Cs2K2Cd4As3P (Cm)

This crystal was modelled from CsKCd2P2 (P-3m1) by replacing 75% of the P by As in an ordered pattern.

Structure relaxed by r2SCAN in our DFT code. Also run on that structure: the hybrid HSE06 (VASP). Relaxed separately: PBEsol (our DFT code) and the machine-learned potential PET-MAD-S 1.6.

Computing times, on virtual CPUs of a shared AMD EPYC server
Method | k-points | One run
r2SCAN (our DFT code) | 6×6×6 | 3.6 min on 2 CPUs
PBEsol (our DFT code) | 6×6×6 | 2 min on 2 CPUs
TM (VASP) | 6×6×6 | not given
r2SCAN+D3(BJ)-ATM (our DFT code) | 6×6×6 | 92 s on 2 CPUs
HSE06 (VASP) | 3×3×3 | not given
HISS (our DFT code) | 4×4×4 | 94 s on 6 CPUs
PET-MAD-S 1.6 | n/a | under 1 s on 1 CPU
One run is the wall time to compute the 12-atom cell from scratch, at fixed geometry with those k-points, plus any analysis of its bands, orbitals and charges, which differs between methods. Semilocal runs correct the energies, forces and stresses of HISS (our DFT code) for a coarse k-mesh, and a single run's time leaves them out.

The formation energy's elemental references include orthorhombic P.

The crystal is monoclinic, Cm (No. 8), with a = 22.986 Å, b = 4.524 Å, c = 7.829 Å, β = 109.9°. Its sites are As 2a (0.1341, 0, 0.467), 2a (0.6336, 0, 0.967), 2a (0.8663, 0, 0.532); P 2a (0.3656, 0, 0.033); K 2a (0.7500, 0, 0.750), 2a (0.2514, 0, 0.251); Cd 2a (0.3643, 0, 0.705), 2a (0.8641, 0, 0.190), 2a (0.6363, 0, 0.303), 2a (0.1356, 0, 0.803); Cs 2a (0.9997, 0, 0.001), 2a (0.4988, 0, 0.497).

At 0 K, r2SCAN finds no imaginary vibration at the zone centre.

Property | Method and value
Band gap (eV) | r2SCAN gives 0.31, HSE06 gives 0.60, PBEsol gives 0.00
Formation energy (eV/atom) | r2SCAN gives −0.518, PBEsol gives −0.372, PET-MAD-S 1.6 gives −0.530
Volume per atom (Å³) | r2SCAN gives 31.90, PBEsol gives 31.01, PET-MAD-S 1.6 gives 31.83
Bulk modulus (GPa) | PBEsol gives 29, PET-MAD-S 1.6 gives 30
Harmonic-mean electron mass (m_e) | r2SCAN gives 0.037
Harmonic-mean hole mass (m_e) | r2SCAN gives 0.07

In r2SCAN the valence edge is mainly As p; the conduction edge is mainly As s, Cd s and Cs s. The hybrid HISS in our DFT code disagrees on the band gap, giving 0.87 eV.